Crystal record: HfNiGa2 (Cmcm)

HfNiGa2 was built from ZrCoGa2 (Cmcm) by replacing Zr by Hf, then replacing Co by Ni.

Method
r2SCAN: meta-GGA DFT (our DFT code), gave the structure
HSE06: hybrid DFT (our DFT code), relaxed for itself
PBEsol: plane-wave DFT (our DFT code), relaxed for itself
SevenNet-0: machine-learned potential, relaxed for itself

Computing times, on virtual CPUs of a shared AMD EPYC server
Method | k-points | One run
r2SCAN (our DFT code) | 10×10×6 | 1.8 min on 1 CPU
r2SCAN (GPAW) | 10×10×6 | not given
PBEsol (our DFT code) | 10×10×6 | 62 s on 1 CPU
r2SCAN+rVV10 (our DFT code) | 10×10×6 | 71 s on 1 CPU
HSE06 (our DFT code) | 8×8×5 | 54 s on 8 CPUs
SevenNet-0 | n/a | under 1 s on 1 CPU
One run is the wall time to compute the 8-atom cell from scratch, at fixed geometry with those k-points, plus any analysis of its bands, orbitals and charges, which differs between methods.

The properties listed below are for a state with no moment on Ni. HSE06 tends to make a metal's bands too wide and its moments too large, so a GGA is often nearer to measurement. The density of states is a broadened average over interpolated bands, and can be 20% or more from the value at the Fermi level itself.

Structure
The crystal is orthorhombic (Cmcm). Its primitive cell in extended XYZ format, in Å:
8
Lattice="-4.7421 0 2.015 4.7421 0 2.015 0 6.2744 0" pbc="T T T"
Ni 2.777 1.569 2.015
Ni -2.777 4.706 2.015
Ga -1.262 0.312 2.015
Ga 1.262 5.962 2.015
Ga 1.262 3.449 2.015
Ga -1.262 2.825 2.015
Hf -4.029 1.569 2.015
Hf 4.029 4.706 2.015

Stability
At 0 K, PBEsol finds no imaginary vibration at the zone centre.

Properties
Formation energy (eV/atom): r2SCAN gives −0.577, HSE06 gives −0.603, PBEsol gives −0.589, SevenNet-0 gives −0.546
Volume per atom (Å³): r2SCAN gives 14.99, HSE06 gives 15.12, PBEsol gives 14.80, SevenNet-0 gives 15.35
Bulk modulus (GPa): PBEsol gives 152, SevenNet-0 gives 135
Density of states at E_F (states/eV per atom): r2SCAN gives 0.42, HSE06 gives 0.32, PBEsol gives 0.45
Shear modulus (GPa): PBEsol gives 76, SevenNet-0 gives 31
Debye temperature from elasticity (K): PBEsol gives 364, SevenNet-0 gives 237

It has no band gap in r2SCAN, and the states at the Fermi level are mainly Hf d and Ni d. It has none in HSE06 either.